TiMoGe (R3m)

This crystal was built from TiMoC (R3m; itself made from Ti2C by substitution) by replacing C by Ge.

How was it computed?
We optimised the atoms and lattice with plane-wave PBE in VASP, keeping the symmetry. For comparison we relaxed it with the machine-learned potential SevenNet-0.

Computing times, on virtual CPUs of a shared server
Method | k-points | One run
PBE (VASP) | 11×11×11 | 2 min on 1 CPU
r2SCAN (VASP) | 11×11×11 | 3.1 min on 2 CPUs
SevenNet-0 | n/a | under 1 s on 1 CPU
One run is the wall time to compute the 3-atom cell from scratch, at fixed geometry with those k-points, plus any analysis of its bands, orbitals and charges, which differs between methods.

The cell's proportions changed by 88% as it relaxed. A machine-learned potential finds that this structure, once disturbed, distorts and gains at least 435 meV per atom. The relaxed crystal lies within 0.1 Å of the higher symmetry F-43m. In a test of crystals so near a higher symmetry, about one in twenty had stopped over 1 meV per atom short of its minimum. The plasma energy is the unscreened one, from the bands' slopes on the Fermi surface, which was sampled on a fine grid of its own, and not on the k-mesh. It is not the plasmon's energy, which is shifted by transitions between bands. Among metals that have been measured, Drude fits to optical data mostly come within 10% of such values for simple and noble metals. They are up to about 40% lower for transition metals and their compounds, and lower still for strongly correlated ones. The mean over directions is a root mean square. The product ρλ of resistivity and mean free path follows from the Fermi surface alone, which was sampled on a fine grid of its own, and not on the k-mesh. It assumes one mean free path λ for all electrons, and gives neither ρ nor λ by itself. The smaller it is, the less resistivity a thin film's or wire's surfaces add. As a guide to real films it is rough: among metals that have been measured, fits to resistivity against thickness match it for some, and are larger for most, at times tenfold. The mean over directions is a harmonic one.

Where are the atoms?
The crystal is trigonal (R3m). Its primitive cell in extended XYZ format, in Å:
3
Lattice="2.0992 3.6358 0 -2.0992 3.6358 0 0 -2.4239 3.4978" pbc="T T T"
Ge 0 2.424 1.746
Ti 0 0 2.653
Mo 0 4.848 0.848

What does the calculation predict?
Formation energy (eV/atom): PBE gives 0.055, SevenNet-0 gives −0.120
Volume per atom (Å³): PBE gives 17.80, SevenNet-0 gives 17.98
Drude plasma energy (mean over directions), in eV: PBE gives 4.48
Resistivity times mean free path, ρλ (mean over directions), in 10⁻¹⁶ Ω m²: PBE gives 10.3

It has no band gap in PBE, and the states at the Fermi level are mainly Mo d and Ti d.

What is known of its stability?
At 0 K, SevenNet-0 finds almost no stiffness against one strain. In PBE it is unstable against its elements.